Relaxed structures: NaLiS

In NaLiS, every Na atom was replaced by K or Cs. Each began in the structure of NaLiS, and the atoms and the lattice relaxed within its symmetry.

NaLiS (P4/nmm), relaxed in LAK (VASP):
{"group": "P4/nmm", "origin": 2, "cell": {"a": 4.006, "c": 6.478}, "sites": [["Li", "2a", 0.25, 0.75, 0], ["Na", "2c", 0.25, 0.25, 0.6509], ["S", "2c", 0.25, 0.25, 0.2188]]}

KLiS (P4/nmm), relaxed in PBEsol (Quantum ESPRESSO):
{"group": "P4/nmm", "origin": 2, "cell": {"a": 4.261, "c": 6.894}, "sites": [["K", "2c", 0.25, 0.25, 0.6596], ["Li", "2a", 0.25, 0.75, 0], ["S", "2c", 0.25, 0.25, 0.1888]]}

KLiS (P4/nmm), relaxed in r2SCAN (VASP):
{"group": "P4/nmm", "origin": 2, "cell": {"a": 4.309, "c": 6.936}, "sites": [["K", "2c", 0.25, 0.25, 0.6594], ["Li", "2a", 0.25, 0.75, 0], ["S", "2c", 0.25, 0.25, 0.1875]]}

KLiS (P4/nmm), relaxed in LAK (VASP):
{"group": "P4/nmm", "origin": 2, "cell": {"a": 4.314, "c": 6.94}, "sites": [["K", "2c", 0.25, 0.25, 0.6586], ["Li", "2a", 0.25, 0.75, 0], ["S", "2c", 0.25, 0.25, 0.1892]]}

CsLiS (P4/nmm), relaxed in HSE06 (VASP):
{"group": "P4/nmm", "origin": 2, "cell": {"a": 4.463, "c": 7.922}, "sites": [["Cs", "2c", 0.25, 0.25, 0.6672], ["Li", "2a", 0.25, 0.75, 0], ["S", "2c", 0.25, 0.25, 0.1572]]}

CsLiS (P4/nmm), relaxed in PBEsol (Quantum ESPRESSO):
{"group": "P4/nmm", "origin": 2, "cell": {"a": 4.408, "c": 7.699}, "sites": [["Cs", "2c", 0.25, 0.25, 0.6607], ["Li", "2a", 0.25, 0.75, 0], ["S", "2c", 0.25, 0.25, 0.1618]]}

CsLiS (P4/nmm), relaxed in r2SCAN (VASP):
{"group": "P4/nmm", "origin": 2, "cell": {"a": 4.465, "c": 7.877}, "sites": [["Cs", "2c", 0.25, 0.25, 0.6611], ["Li", "2a", 0.25, 0.75, 0], ["S", "2c", 0.25, 0.25, 0.1585]]}

CsLiS (P4/nmm), relaxed in LAK (VASP):
{"group": "P4/nmm", "origin": 2, "cell": {"a": 4.495, "c": 7.875}, "sites": [["Cs", "2c", 0.25, 0.25, 0.6576], ["Li", "2a", 0.25, 0.75, 0], ["S", "2c", 0.25, 0.25, 0.1593]]}
